Relaxed structures: Gd2O3

The amount of Sc in Gd2O3 was varied, by putting it in place of one Gd atom (site 1 of 3) in cells of 30 and 15 atoms. In each cell the atoms and the lattice relaxed.

Sc substituting for Gd (site 1 of 3) in Gd2O3 (C2/m), 8.33% Sc, spin-polarized, relaxed in PBEsol:
30
Lattice="-0.0122 -7.0538 -0.0083 6.9488 -1.7513 -0.0476 -1.5545 3.5343 8.5075" pbc="T T T"
O 0.05 -3.506 0.01
O 4.494 -7.021 0.124
O 4.46 -3.534 0.213
Gd 2.458 -7.029 1.221
Gd 2.411 -3.525 1.155
Gd 6.312 -3.499 1.462
Gd 6.09 -7.064 1.663
O 1.442 -1.679 2.443
O 1.328 -5.412 2.535
O 6.157 -5.207 2.897
O 6.092 -1.843 2.934
O 3.998 0.041 2.925
O 3.469 -3.553 3.174
Gd 1.151 -3.52 4.177
Sc 0.877 -0.005 4.242
Gd 4.384 -5.273 4.27
Gd 4.237 -1.737 4.268
O 1.842 -1.57 5.188
O 1.494 1.611 5.412
O -0.707 -0.086 5.545
O -0.623 -3.443 5.599
O 3.898 -3.543 5.982
O 4.087 0.06 5.975
Gd -0.686 1.75 6.807
Gd -0.951 -1.766 7.019
Gd 2.897 -1.716 7.258
Gd 2.933 1.76 7.289
O 0.888 -1.751 8.237
O 0.922 1.793 8.306
O 5.345 1.785 8.455

Sc substituting for Gd (site 1 of 3) in Gd2O3 (C2/m), 8.33% Sc, spin-polarized, relaxed in HSE06:
30
Lattice="-0.0105 -7.0889 -0.0238 7.0324 -1.7619 -0.0629 -1.5875 3.5709 8.5846" pbc="T T T"
O 0.06 -3.526 0.008
O 4.553 -7.057 0.108
O 4.518 -3.558 0.199
Gd 2.448 -3.545 1.147
Gd 2.495 -7.072 1.216
Gd 6.392 -3.519 1.453
Gd 6.162 -7.102 1.655
O 1.454 -1.719 2.414
O 1.333 -5.447 2.534
O 6.219 -5.235 2.896
O 4.04 0.041 2.95
O 6.166 -1.859 2.953
O 3.497 -3.567 3.198
Gd 1.152 -3.513 4.191
Gd 4.437 -5.293 4.282
Gd 4.289 -1.744 4.294
Sc 0.869 0.026 4.3
O 1.855 -1.551 5.203
O 1.508 1.639 5.444
O -0.635 -3.436 5.638
O -0.717 -0.059 5.602
O 3.943 -3.539 6.027
O 4.131 0.077 6.022
Gd -0.712 1.785 6.874
Gd -0.977 -1.757 7.079
Gd 2.906 -1.708 7.307
Gd 2.951 1.789 7.347
O 0.883 -1.748 8.291
O 0.925 1.822 8.361
O 5.39 1.81 8.514

Sc substituting for Gd (site 1 of 3) in Gd2O3 (C2/m), 16.7% Sc, spin-polarized, relaxed in PBEsol:
15
Lattice="0 -3.5105 0 -6.885 1.7553 0.0483 1.5493 0 -8.465" pbc="T T T"
O 1.51 0 -8.447
O -0.894 -1.755 -8.284
Gd -2.926 -1.755 -7.189
Gd 0.767 -1.755 -6.805
O -3.892 0 -5.909
O -1.383 -1.755 -5.528
O 0.834 0 -5.446
Gd -1.079 0 -4.193
Sc -4.423 -1.755 -4.145
O -3.744 0 -3.194
O -5.998 -1.755 -2.85
O -1.418 -1.755 -2.524
Gd -6.203 0 -1.494
Gd -2.486 0 -1.196
O -4.466 0 -0.179

Sc substituting for Gd (site 1 of 3) in Gd2O3 (C2/m), 16.7% Sc, spin-polarized, relaxed in HSE06:
15
Lattice="0 -3.5206 0 -6.9872 1.7603 0.065 1.5923 0 -8.5418" pbc="T T T"
O 1.546 0 -8.518
O -0.882 -1.76 -8.351
Gd -2.942 -1.76 -7.246
Gd 0.796 -1.76 -6.859
O -3.954 0 -6.006
O -1.402 -1.76 -5.558
O 0.859 0 -5.478
Sc -4.496 -1.76 -4.158
Gd -1.072 0 -4.219
O -3.765 0 -3.258
O -6.058 -1.76 -2.841
O -1.425 -1.76 -2.529
Gd -6.313 0 -1.464
Gd -2.536 0 -1.2
O -4.529 0 -0.193
